Relaxed structures: CuAsSe

In CuAsSe, every Cu atom was replaced by Zn or Ag. Each began in the structure of CuAsSe, and the atoms and the lattice relaxed within its symmetry.

CuAsSe (P-3m1), relaxed in PBEsol (our DFT code):
{"group": "P-3m1", "cell": {"a": 3.895, "c": 9.617}, "sites": [["As", "2d", "1/3", "2/3", 0.4374], ["Cu", "2d", "1/3", "2/3", 0.1944], ["Se", "2c", 0, 0, 0.1293]]}

CuAsSe (P-3m1), relaxed in r2SCAN+D3(BJ) (our DFT code):
{"group": "P-3m1", "cell": {"a": 3.894, "c": 9.635}, "sites": [["As", "2d", "1/3", "2/3", 0.4379], ["Cu", "2d", "1/3", "2/3", 0.1958], ["Se", "2c", 0, 0, 0.1278]]}

CuAsSe (P-3m1), relaxed in OFR2 (VASP):
{"group": "P-3m1", "cell": {"a": 3.899, "c": 9.645}, "sites": [["As", "2d", "1/3", "2/3", 0.4376], ["Cu", "2d", "1/3", "2/3", 0.1956], ["Se", "2c", 0, 0, 0.1287]]}

CuAsSe (P-3m1), relaxed in HSE06 (our DFT code):
{"group": "P-3m1", "cell": {"a": 3.939, "c": 9.703}, "sites": [["As", "2d", "1/3", "2/3", 0.4386], ["Cu", "2d", "1/3", "2/3", 0.1928], ["Se", "2c", 0, 0, 0.1237]]}

CuAsSe (P-3m1), relaxed in LDA (SIESTA):
{"group": "P-3m1", "cell": {"a": 3.919, "c": 9.594}, "sites": [["As", "2d", "1/3", "2/3", 0.4372], ["Cu", "2d", "1/3", "2/3", 0.1931], ["Se", "2c", 0, 0, 0.1312]]}

ZnAsSe (P-3m1), relaxed in PBEsol (our DFT code):
{"group": "P-3m1", "cell": {"a": 3.94, "c": 11.214}, "sites": [["As", "2d", "1/3", "2/3", 0.4473], ["Se", "2c", 0, 0, 0.1642], ["Zn", "2d", "1/3", "2/3", 0.2203]]}

ZnAsSe (P-3m1), relaxed in r2SCAN+D3(BJ) (our DFT code):
{"group": "P-3m1", "cell": {"a": 3.94, "c": 11.229}, "sites": [["As", "2d", "1/3", "2/3", 0.4473], ["Se", "2c", 0, 0, 0.1643], ["Zn", "2d", "1/3", "2/3", 0.2179]]}

ZnAsSe (P-3m1), relaxed in OFR2 (VASP):
{"group": "P-3m1", "cell": {"a": 3.934, "c": 11.246}, "sites": [["As", "2d", "1/3", "2/3", 0.4472], ["Se", "2c", 0, 0, 0.1647], ["Zn", "2d", "1/3", "2/3", 0.2203]]}

ZnAsSe (P-3m1), relaxed in HSE06 (our DFT code):
{"group": "P-3m1", "cell": {"a": 3.964, "c": 12.251}, "sites": [["As", "2d", "1/3", "2/3", 0.4506], ["Se", "2c", 0, 0, 0.1846], ["Zn", "2d", "1/3", "2/3", 0.23]]}

ZnAsSe (P-3m1), relaxed in LDA (SIESTA):
{"group": "P-3m1", "cell": {"a": 3.949, "c": 10.968}, "sites": [["As", "2d", "1/3", "2/3", 0.4463], ["Se", "2c", 0, 0, 0.1537], ["Zn", "2d", "1/3", "2/3", 0.2162]]}

AgAsSe (P-3m1), relaxed in PBEsol (our DFT code):
{"group": "P-3m1", "cell": {"a": 4.084, "c": 10.404}, "sites": [["Ag", "2d", "1/3", "2/3", 0.2067], ["As", "2d", "1/3", "2/3", 0.4484], ["Se", "2c", 0, 0, 0.1142]]}

AgAsSe (P-3m1), relaxed in r2SCAN+D3(BJ) (our DFT code):
{"group": "P-3m1", "cell": {"a": 4.073, "c": 10.557}, "sites": [["Ag", "2d", "1/3", "2/3", 0.2105], ["As", "2d", "1/3", "2/3", 0.4492], ["Se", "2c", 0, 0, 0.1114]]}

AgAsSe (P-3m1), relaxed in OFR2 (VASP):
{"group": "P-3m1", "cell": {"a": 4.081, "c": 10.482}, "sites": [["Ag", "2d", "1/3", "2/3", 0.2087], ["As", "2d", "1/3", "2/3", 0.4487], ["Se", "2c", 0, 0, 0.113]]}

AgAsSe (P-3m1), relaxed in HSE06 (our DFT code):
{"group": "P-3m1", "cell": {"a": 4.125, "c": 10.57}, "sites": [["Ag", "2d", "1/3", "2/3", 0.206], ["As", "2d", "1/3", "2/3", 0.4496], ["Se", "2c", 0, 0, 0.1104]]}

AgAsSe (P-3m1), relaxed in LDA (SIESTA):
{"group": "P-3m1", "cell": {"a": 4.107, "c": 10.397}, "sites": [["Ag", "2d", "1/3", "2/3", 0.2063], ["As", "2d", "1/3", "2/3", 0.4481], ["Se", "2c", 0, 0, 0.1168]]}

AgAsSe (P-3m1), held on the lattice of CuAsSe, relaxed in r2SCAN (our DFT code):
{"group": "P-3m1", "cell": {"a": 3.919, "c": 9.689}, "sites": [["Ag", "2d", "1/3", "2/3", 0.2054], ["As", "2d", "1/3", "2/3", 0.4506], ["Se", "2c", 0, 0, 0.1176]]}

AgAsSe (P-3m1), held on the lattice of CuAsSe, relaxed in PBEsol (our DFT code):
{"group": "P-3m1", "cell": {"a": 3.895, "c": 9.617}, "sites": [["Ag", "2d", "1/3", "2/3", 0.204], ["As", "2d", "1/3", "2/3", 0.45], ["Se", "2c", 0, 0, 0.1192]]}

AgAsSe (P-3m1), held on the lattice of CuAsSe, relaxed in r2SCAN+D3(BJ) (our DFT code):
{"group": "P-3m1", "cell": {"a": 3.894, "c": 9.636}, "sites": [["Ag", "2d", "1/3", "2/3", 0.2057], ["As", "2d", "1/3", "2/3", 0.4507], ["Se", "2c", 0, 0, 0.1177]]}

AgAsSe (P-3m1), held on the lattice of CuAsSe, relaxed in OFR2 (VASP):
{"group": "P-3m1", "cell": {"a": 3.899, "c": 9.643}, "sites": [["Ag", "2d", "1/3", "2/3", 0.205], ["As", "2d", "1/3", "2/3", 0.45], ["Se", "2c", 0, 0, 0.1186]]}

AgAsSe (P-3m1), held on the lattice of CuAsSe, relaxed in HSE06 (our DFT code):
{"group": "P-3m1", "cell": {"a": 3.94, "c": 9.703}, "sites": [["Ag", "2d", "1/3", "2/3", 0.2031], ["As", "2d", "1/3", "2/3", 0.4496], ["Se", "2c", 0, 0, 0.1166]]}

AgAsSe (P-3m1), held on the lattice of CuAsSe, relaxed in LDA (SIESTA):
{"group": "P-3m1", "cell": {"a": 3.919, "c": 9.595}, "sites": [["Ag", "2d", "1/3", "2/3", 0.2033], ["As", "2d", "1/3", "2/3", 0.4502], ["Se", "2c", 0, 0, 0.1216]]}
